CoPd3Bi4 (Cmc21)

The starting structure is that of BiPd (Cmc21), with the Pd on one of its sites replaced by Co.

VASP relaxed the atoms and the lattice in PBE, with PBE PAW potentials (Co, Pd, Bi), a 520 eV cutoff, Gaussian smearing of 0.1 eV and 5×5×3 k-points along the computed cell's own vectors. The spins are collinear and spin–orbit coupling is left out, so no moment has an orbital part. An atom's moment is the part within a sphere round it, so the atoms' moments needn't add up to the cell's. In a test, such moments on V to Ni lay typically 0.2 to 0.4 μB from measured ordered moments. In a test, a search of spin orders like the one below ended with antiparallel spins for three in four known antiferromagnets, and with parallel ones for seven in eight ferromagnets.

Computing times, on virtual CPUs of a shared server
Method | k-points | Work | Runs | Total CPU time
PBE (VASP) | 5×5×3 | 1 cell of 16 atoms, relaxed | 9 | 2.7 h
A total includes any relaxation, mostly from another method's geometry, and further runs for band edges, spin states, other properties or references, whose cells and meshes can differ.

The PBE formation energy is against the pure elements, each relaxed by the same method, and has no fitted corrections. In a test on known compounds, such values lay typically 0.05 eV per atom from measured enthalpies, and over 0.18 in one case of ten. It doesn't show whether the crystal is stable against other compounds.

Property | Method and value
Net spin moment of the 16-atom cell | PBE gives 0.00 μB
Formation energy | PBE gives −0.123 eV/atom
Volume | PBE gives 21.27 Å³ per atom

In PBE the state given has antiparallel spins that cancel, and no gap or one of under 0.1 eV. Its spins started with sizes of 2.5 μB on Co. The crystal was first relaxed from a start with parallel spins, and one other pattern of signs was then tried at that geometry. That lay 6 meV per atom of Co below the first state, so it was relaxed in its turn and is the one given. The first had parallel spins, with a net moment of 1.72 μB for this cell. So small a difference leaves the true order open. The relaxation kept the symmetry of the atoms and their starting spins. Any distortions of under 0.02 Å were then averaged out.

The crystal is orthorhombic (Cmc21). Its 16-atom cell in JSON:
{"lattice_angstrom": [[4.4008, -3.6698, 0.0], [4.4008, 3.6698, 0.0], [0.0, 0.0, 10.5358]], "species": ["Co", "Co", "Pd", "Pd", "Pd", "Pd", "Pd", "Pd", "Bi", "Bi", "Bi", "Bi", "Bi", "Bi", "Bi", "Bi"], "fractional": [[0.9182, 0.0818, 0.7161], [0.0818, 0.9182, 0.2161], [0.6806, 0.3194, 0.2287], [0.3763, 0.1239, 0.0586], [0.3194, 0.6806, 0.7287], [0.1239, 0.3763, 0.5586], [0.6237, 0.8761, 0.5586], [0.8761, 0.6237, 0.0586], [0.1517, 0.3891, 0.2786], [0.8854, 0.1146, 0.9882], [0.6109, 0.8483, 0.2786], [0.3891, 0.1517, 0.7786], [0.6317, 0.3683, 0.5046], [0.3683, 0.6317, 0.0046], [0.8483, 0.6109, 0.7786], [0.1146, 0.8854, 0.4882]]}

Spin moments in μB, in the same order of atoms:
PBE: 0.98 −0.98 0.01 0.00 −0.01 0.00 0.00 0.00 0.02 0.01 0.02 −0.02 0.00 0.00 −0.02 −0.01